Tetragonal InMg5 from first principles

This crystal was built from InAl5 (P4/mmm) by replacing Al by Mg.

How was it computed?
We optimised the atoms and lattice with plane-wave r2SCAN in our DFT code, keeping the symmetry. For comparison we relaxed it with the hybrid HSE06 (our DFT code).

Computing times, on virtual CPUs of a shared AMD EPYC server
Method | k-points | One run
r2SCAN (our DFT code) | 11×11×3 | 27 s on 1 CPU
LAK (VASP) | 11×11×3 | not given
HSE06 (our DFT code) | 9×9×3 | 32 s on 4 CPUs
One run is the wall time to compute the 6-atom cell from scratch, at fixed geometry with those k-points, plus any analysis of its bands, orbitals and charges, which differs between methods.

The plasma energy is the unscreened one, from the bands' slopes on the Fermi surface, which was sampled on a fine grid of its own, and not on the k-mesh. It is not the plasmon's energy, which is shifted by transitions between bands. Among metals that have been measured, Drude fits to optical data mostly come within 10% of such values for simple and noble metals. They are up to about 40% lower for transition metals and their compounds, and lower still for strongly correlated ones. The mean over directions is a root mean square. The resistivity is only the part that phonons cause in a perfect, ordered crystal, by the Boltzmann equation with harmonic phonons and no thermal expansion. In tests, half of 74 compounds measured 1.1 to 2 times r2SCAN's value, or 1.2 to 2.1 times PBEsol's, in part from their defects. A quarter measured more, carbides often several times as much, and a few about a third less than was computed. The mean over directions is the inverse of the mean conductivity, and is near a polycrystal's value. HSE06 tends to make a metal's bands too wide and its moments too large, so a GGA is often nearer to measurement.

What does the calculation predict?
Property | r2SCAN | HSE06
Formation energy (eV/atom) | −0.029 | −0.033
Volume per atom (Å³) | 22.77 | 23.14
Resistivity from phonons at 300 K (mean over directions), in μΩ cm | 5.50 | n/a
Drude plasma energy (mean over directions), in eV | 7.80 | n/a

It has no band gap in r2SCAN, and the states at the Fermi level are mainly Mg p, Mg s and In p. It has none in HSE06 either.

What is known of its stability?
At 0 K, r2SCAN finds no imaginary vibration in a supercell of 192 atoms.

Where are the atoms?
The crystal is tetragonal (P4/mmm). Its primitive cell in extended XYZ format, in Å:
6
Lattice="3.1841 0 0 0 3.1841 0 0 0 13.4761" pbc="T T T"
Mg 1.592 1.592 6.738
Mg 0 0 4.484
Mg 0 0 8.993
Mg 1.592 1.592 2.217
Mg 1.592 1.592 11.259
In 0 0 0